Relaxed structures: W2Mo2SeTe7

In W2Mo2SeTe7, every Mo atom was replaced by Zr or Ta. Each began in the structure of W2Mo2SeTe7, and the atoms and the lattice relaxed within its symmetry.

W2Zr2SeTe7 (Pm), held on the lattice of W2Mo2SeTe7, relaxed in rev-vdW-DF2 (VASP):
{"group": "Pm", "cell": {"a": 6.07, "b": 3.508, "c": 14.008, "beta": 90.07}, "sites": [["Se", "1a", 0.1629, 0, 0.3817], ["Te", "1a", 0.1634, 0, 0.1082], ["Te", "1a", 0.8362, 0, 0.8942], ["Te", "1a", 0.8379, 0, 0.6022], ["Te", "1b", 0.321, 0.5, 0.6174], ["Te", "1b", 0.3239, 0.5, 0.8784], ["Te", "1b", 0.6742, 0.5, 0.1256], ["Te", "1b", 0.6807, 0.5, 0.3841], ["W", "1a", 0.1528, 0, 0.7486], ["W", "1a", 0.8522, 0, 0.2536], ["Zr", "1b", 0.3092, 0.5, 0.2589], ["Zr", "1b", 0.6855, 0.5, 0.7473]]}
